Relaxed structures: Te

In pure Te, every Te atom was replaced by S or Se. Each began in the structure of Te, and the atoms and the lattice relaxed within its symmetry.

Te (P3221), relaxed in PBEsol (VASP):
{"group": "P3_221", "cell": {"a": 4.314, "c": 5.962}, "sites": [["Te", "3a", 0, 0.2848, "1/3"]]}

Te (P3221), relaxed in revPBE+D3(BJ) (Quantum ESPRESSO):
{"group": "P3_221", "cell": {"a": 4.228, "c": 5.949}, "sites": [["Te", "3a", 0, 0.2957, "1/3"]]}

Te (P3221), relaxed in r2SCAN (GPAW):
{"group": "P3_221", "cell": {"a": 4.577, "c": 5.902}, "sites": [["Te", "3a", 0, 0.2559, "1/3"]]}

Te (P3221), relaxed in AM05 (SIESTA):
{"group": "P3_221", "cell": {"a": 4.405, "c": 5.953}, "sites": [["Te", "3a", 0, 0.2846, "1/3"]]}

S (P3221), relaxed in PBEsol (VASP) (doubtful):
{"group": "P3_221", "cell": {"a": 4.436, "c": 4.387}, "sites": [["S", "3a", 0, 0.1905, "1/3"]]}

S (P3221), relaxed in r2SCAN (GPAW):
{"group": "P3_221", "cell": {"a": 4.601, "c": 4.398}, "sites": [["S", "3a", 0, 0.1836, "1/3"]]}

S (P3221), relaxed in AM05 (SIESTA) (doubtful: it relaxed to a cell whose proportions differ from the given one's by over 8%):
{"group": "P3_221", "cell": {"a": 4.862, "c": 4.438}, "sites": [["S", "3a", 0, 0.1754, "1/3"]]}

Se (P3221), relaxed in PBEsol (VASP):
{"group": "P3_221", "cell": {"a": 4.031, "c": 5.128}, "sites": [["Se", "3a", 0, 0.2498, "1/3"]]}

Se (P3221), relaxed in revPBE+D3(BJ) (Quantum ESPRESSO):
{"group": "P3_221", "cell": {"a": 3.959, "c": 5.142}, "sites": [["Se", "3a", 0, 0.2553, "1/3"]]}

Se (P3221), relaxed in r2SCAN (GPAW) (doubtful: it relaxed to a cell whose proportions differ from the given one's by over 8%):
{"group": "P3_221", "cell": {"a": 4.455, "c": 4.996}, "sites": [["Se", "3a", 0, 0.2197, "1/3"]]}

Se (P3221), relaxed in AM05 (SIESTA):
{"group": "P3_221", "cell": {"a": 4.206, "c": 5.166}, "sites": [["Se", "3a", 0, 0.2445, "1/3"]]}
